Crystal record: Mg4GeSiO8 (F-43m)

Mg4GeSiO8 was built from Mg4SnSiO8 (F-43m; itself made from Mg2SiO4 by substitution) by replacing Sn by Ge.

We optimised the atoms and lattice with plane-wave PBEsol in VASP, keeping the symmetry. We then ran the hybrid PBE0 (VASP) on the result. For comparison we relaxed it with the machine-learned potential MACE-MPA-0.

Computing times, on virtual CPUs of a shared server
Method | k-points | One run
PBEsol (VASP) | 5×5×5 | 1.8 min on 1 CPU
PBE0 (VASP) | 3×3×3 | 4.7 min on 6 CPUs
MACE-MPA-0 | n/a | 1.1 s on 1 CPU
One run is the wall time to compute the 14-atom cell from scratch, at fixed geometry with those k-points, plus any analysis of its bands, orbitals and charges, which differs between methods.

In PBEsol, the valence edge lies off the points of symmetry and was only roughly located, which at times puts the hole mass 10% or more off.

data_Mg4GeSiO8
_symmetry_space_group_name_H-M 'F-43m'
_symmetry_Int_Tables_number 216
_cell_length_a 8.171
_cell_length_b 8.171
_cell_length_c 8.171
_cell_angle_alpha 90
_cell_angle_beta 90
_cell_angle_gamma 90
loop_
_atom_site_label
_atom_site_fract_x
_atom_site_fract_y
_atom_site_fract_z
O1 0.1257 0.1257 0.8743
O2 0.1312 0.1312 0.3688
Mg1 0.1249 0.1249 0.6249
Si1 0.25 0.25 0.25
Ge1 0 0 0

Mg has 6 O at 2.04 to 2.09 Å; Si has 4 O at 1.68 Å; Ge has 4 O at 1.78 Å.

Property | Method and value
Band gap (eV) | PBEsol gives 3.88, PBE0 gives 6.60
Formation energy (eV/atom) | PBEsol gives −2.662, MACE-MPA-0 gives −2.685
Volume per atom (Å³) | PBEsol gives 9.74, MACE-MPA-0 gives 10.14
Mean static permittivity | PBEsol gives 8.2
Bulk modulus (GPa) | PBEsol gives 176, MACE-MPA-0 gives 158
Harmonic-mean electron mass (m_e) | PBEsol gives 0.358
Harmonic-mean hole mass (m_e) | PBEsol gives 2.06

In PBEsol the gap is nearly direct; the valence edge is mainly O p; the conduction edge is mainly O s and Ge s.

At 0 K, PBEsol finds no imaginary vibration at the zone centre.